Relaxed structures: CoCu3

Biaxial strain was applied to CoCu3 in the (001) plane. Positive strain is tensile. Indices refer to the conventional cell of the ordered crystal (Cmmm). On the cubic axes of the simpler crystal in which Co and Cu aren't told apart, (001) is of the type {110}. The atoms and the rest of the lattice relaxed, so that the only stress is the imposed one.

CoCu3 (Cmmm), -1.5% biaxial strain in the (001) plane, spin-polarized, relaxed in PBEsol (VASP):
{"group": "Cmmm", "cell": {"a": 4.966, "b": 7.076, "c": 2.473}, "sites": [["Co", "2c", 0, 0.5, 0.5], ["Cu", "2d", 0, 0, 0.5], ["Cu", "4e", 0.25, 0.25, 0]]}

CoCu3 (Cmmm), +1.5% biaxial strain in the (001) plane, spin-polarized, relaxed in PBEsol (VASP):
{"group": "Cmmm", "cell": {"a": 5.117, "b": 7.292, "c": 2.422}, "sites": [["Co", "2c", 0, 0.5, 0.5], ["Cu", "2d", 0, 0, 0.5], ["Cu", "4e", 0.25, 0.25, 0]]}

CoCu3 (Cmmm), +3% biaxial strain in the (001) plane, spin-polarized, relaxed in PBEsol (VASP):
{"group": "Cmmm", "cell": {"a": 5.193, "b": 7.4, "c": 2.404}, "sites": [["Co", "2c", 0, 0.5, 0.5], ["Cu", "2d", 0, 0, 0.5], ["Cu", "4e", 0.25, 0.25, 0]]}

CoCu3 (Cmmm), +3% biaxial strain in the (001) plane, other dimensions held, spin-polarized, relaxed in PBEsol (VASP):
{"group": "Cmmm", "cell": {"a": 5.193, "b": 7.4, "c": 2.446}, "sites": [["Co", "2c", 0, 0.5, 0.5], ["Cu", "2d", 0, 0, 0.5], ["Cu", "4e", 0.25, 0.25, 0]]}
